Relaxed structures: Sr3Al2Sn2

Films of Sr3Al2Sn2 with (100) faces were cut to different thicknesses. Each has the bulk's composition, and bare surfaces. The in-plane lattice was held at the bulk's, and all atoms relaxed.

Sr3Al2Sn2 (Immm), relaxed in r2SCAN:
{"group": "Immm", "cell": {"a": 4.494, "b": 4.986, "c": 19.939}, "sites": [["Al", "4i", 0, 0, 0.4367], ["Sn", "4j", 0, 0.5, 0.1408], ["Sr", "2a", 0, 0, 0], ["Sr", "4j", 0, 0.5, 0.3175]]}

The (100) surface of Sr3Al2Sn2 (Immm), 4.5 Å film, relaxed in r2SCAN:
14
Lattice="4.9859 0 0 0 19.9343 0 0 0 15.2291" pbc="T T F"
Al 2.492 1.265 6.144
Al 2.492 18.669 6.144
Sr 4.985 3.824 6.369
Sr 4.985 16.11 6.369
Sn 4.985 7.252 6.925
Sr 2.492 9.967 6.924
Sn 4.985 12.682 6.925
Sr 4.985 0 8.305
Sn 2.492 2.715 8.304
Sn 2.492 17.219 8.304
Sr 2.492 6.143 8.861
Sr 2.492 13.791 8.861
Al 4.985 8.702 9.085
Al 4.985 11.233 9.085

The (100) surface of Sr3Al2Sn2 (Immm), 4.5 Å film, relaxed in PBEsol:
14
Lattice="4.8841 0 0 0 19.8127 0 0 0 15.2291" pbc="T T F"
Al 2.441 1.267 6.135
Al 2.441 18.546 6.135
Sr 4.883 3.806 6.383
Sr 4.883 16.007 6.383
Sn 4.883 7.211 6.912
Sr 2.441 9.906 6.948
Sn 4.883 12.602 6.912
Sr 4.883 0 8.281
Sn 2.441 2.696 8.317
Sn 2.441 17.117 8.317
Sr 2.441 6.101 8.846
Sr 2.441 13.712 8.846
Al 4.883 8.64 9.094
Al 4.883 11.173 9.094

The (100) surface of Sr3Al2Sn2 (Immm), 6.7 Å film, relaxed in r2SCAN:
21
Lattice="4.9859 0 0 0 19.9343 0 0 0 17.4582" pbc="T T F"
Sr 4.985 3.782 6.497
Sn 4.985 7.225 6.521
Sr 2.492 9.967 6.489
Sn 4.985 12.709 6.521
Sr 4.985 16.152 6.497
Al 2.492 1.284 6.699
Al 2.492 18.65 6.699
Sr 4.985 0 8.729
Sn 2.492 3.044 8.729
Sr 2.492 6.441 8.729
Al 4.985 8.725 8.729
Al 4.985 11.209 8.729
Sr 2.492 13.493 8.729
Sn 2.492 16.89 8.729
Al 2.492 1.284 10.759
Al 2.492 18.65 10.759
Sn 4.985 7.225 10.938
Sn 4.985 12.709 10.938
Sr 4.985 3.782 10.961
Sr 2.492 9.967 10.969
Sr 4.985 16.152 10.961

The (100) surface of Sr3Al2Sn2 (Immm), 6.7 Å film, relaxed in PBEsol:
21
Lattice="4.8841 0 0 0 19.8127 0 0 0 17.4582" pbc="T T F"
Sr 4.883 3.784 6.52
Sn 4.883 7.194 6.504
Sr 2.441 9.906 6.516
Sn 4.883 12.618 6.504
Sr 4.883 16.029 6.52
Al 2.441 1.3 6.737
Al 2.441 18.513 6.737
Sr 4.883 0 8.729
Sn 2.441 3.1 8.729
Sr 2.441 6.414 8.729
Al 4.883 8.669 8.729
Al 4.883 11.144 8.729
Sr 2.441 13.399 8.729
Sn 2.441 16.712 8.729
Al 2.441 1.3 10.721
Al 2.441 18.513 10.721
Sr 4.883 3.784 10.938
Sr 2.441 9.906 10.942
Sr 4.883 16.029 10.938
Sn 4.883 7.194 10.954
Sn 4.883 12.618 10.954

The (100) surface of Sr3Al2Sn2 (Immm), 8.9 Å film, relaxed in r2SCAN:
28
Lattice="4.9859 0 0 0 19.9343 0 0 0 19.6873" pbc="T T F"
Al 2.492 1.258 6.334
Al 2.492 18.677 6.334
Sr 4.985 3.786 6.386
Sr 4.985 16.148 6.386
Sr 2.492 9.967 6.546
Sn 4.985 7.271 6.618
Sn 4.985 12.663 6.618
Sr 4.985 0 8.585
Sn 2.492 2.81 8.579
Sn 2.492 17.125 8.579
Sr 2.492 6.343 8.787
Al 4.985 8.709 8.826
Al 4.985 11.225 8.826
Sr 2.492 13.591 8.787
Al 2.492 1.258 10.862
Sr 4.985 3.624 10.901
Sr 4.985 16.311 10.901
Al 2.492 18.676 10.862
Sn 4.985 7.158 11.108
Sr 2.492 9.967 11.102
Sn 4.985 12.777 11.108
Sr 4.985 0 13.141
Sn 2.492 2.696 13.07
Sn 2.492 17.238 13.07
Sr 2.492 6.181 13.301
Sr 2.492 13.753 13.301
Al 4.985 8.71 13.353
Al 4.985 11.225 13.353

The (100) surface of Sr3Al2Sn2 (Immm), 8.9 Å film, relaxed in PBEsol:
28
Lattice="4.8841 0 0 0 19.8127 0 0 0 19.6873" pbc="T T F"
Al 2.441 1.265 6.337
Al 2.441 18.548 6.337
Sr 4.883 3.775 6.416
Sr 4.883 16.038 6.416
Sn 4.883 7.226 6.637
Sr 2.441 9.906 6.62
Sn 4.883 12.587 6.637
Sr 4.883 0 8.588
Sn 2.441 2.806 8.579
Sn 2.441 17.007 8.579
Sr 2.441 6.297 8.813
Sr 2.441 13.516 8.813
Al 4.883 8.65 8.854
Al 4.883 11.163 8.854
Al 2.441 1.257 10.833
Al 2.441 18.556 10.833
Sr 4.883 3.609 10.874
Sr 4.883 16.203 10.874
Sn 4.883 7.101 11.108
Sr 2.441 9.906 11.1
Sn 4.883 12.712 11.108
Sr 4.883 0 13.067
Sn 2.441 2.681 13.051
Sn 2.441 17.132 13.051
Sr 2.441 6.132 13.272
Sr 2.441 13.681 13.272
Al 4.883 8.642 13.35
Al 4.883 11.171 13.35

The (100) surface of Sr3Al2Sn2 (Immm), 11.1 Å film, relaxed in r2SCAN:
35
Lattice="4.9859 0 0 0 19.9343 0 0 0 21.9164" pbc="T T F"
Sr 2.492 9.967 6.327
Al 2.492 1.263 6.44
Sr 4.985 3.716 6.377
Sn 4.985 7.236 6.414
Sn 4.985 12.699 6.414
Sr 4.985 16.218 6.377
Al 2.492 18.671 6.44
Al 4.985 8.699 8.648
Al 4.985 11.235 8.648
Sr 4.985 0 8.682
Sn 2.492 2.796 8.71
Sr 2.492 6.355 8.659
Sr 2.492 13.579 8.659
Sn 2.492 17.138 8.71
Al 2.492 1.254 10.958
Sr 4.985 3.705 10.958
Sn 4.985 7.218 10.958
Sr 2.492 9.967 10.958
Sn 4.985 12.717 10.958
Sr 4.985 16.229 10.958
Al 2.492 18.68 10.958
Sr 4.985 0 13.234
Sn 2.492 2.796 13.207
Sn 2.492 17.138 13.207
Sr 2.492 6.355 13.257
Al 4.985 8.699 13.268
Al 4.985 11.235 13.268
Sr 2.492 13.579 13.257
Al 2.492 1.263 15.476
Sr 4.985 3.716 15.54
Sn 4.985 7.236 15.503
Sn 4.985 12.699 15.503
Sr 4.985 16.218 15.54
Al 2.492 18.671 15.476
Sr 2.492 9.967 15.589

The (100) surface of Sr3Al2Sn2 (Immm), 11.1 Å film, relaxed in PBEsol:
35
Lattice="4.8841 0 0 0 19.8127 0 0 0 21.9164" pbc="T T F"
Sr 4.883 3.707 6.428
Sn 4.883 7.188 6.403
Sr 2.441 9.906 6.367
Sn 4.883 12.625 6.403
Sr 4.883 16.106 6.428
Al 2.441 1.268 6.464
Al 2.441 18.545 6.464
Sr 4.883 0 8.711
Sn 2.441 2.796 8.729
Sr 2.441 6.312 8.684
Al 4.883 8.642 8.658
Al 4.883 11.171 8.658
Sr 2.441 13.501 8.684
Sn 2.441 17.017 8.729
Al 2.441 1.257 10.958
Sr 4.883 3.694 10.958
Sn 4.883 7.181 10.958
Sr 2.441 9.906 10.958
Sn 4.883 12.632 10.958
Sr 4.883 16.119 10.958
Al 2.441 18.556 10.958
Sr 4.883 0 13.205
Sn 2.441 2.796 13.187
Sr 2.441 6.312 13.232
Sr 2.441 13.501 13.232
Sn 2.441 17.017 13.187
Al 4.883 8.642 13.258
Al 4.883 11.171 13.258
Al 2.441 1.268 15.452
Sr 4.883 3.707 15.488
Sn 4.883 7.188 15.513
Sr 2.441 9.906 15.55
Sn 4.883 12.625 15.513
Sr 4.883 16.106 15.488
Al 2.441 18.545 15.452
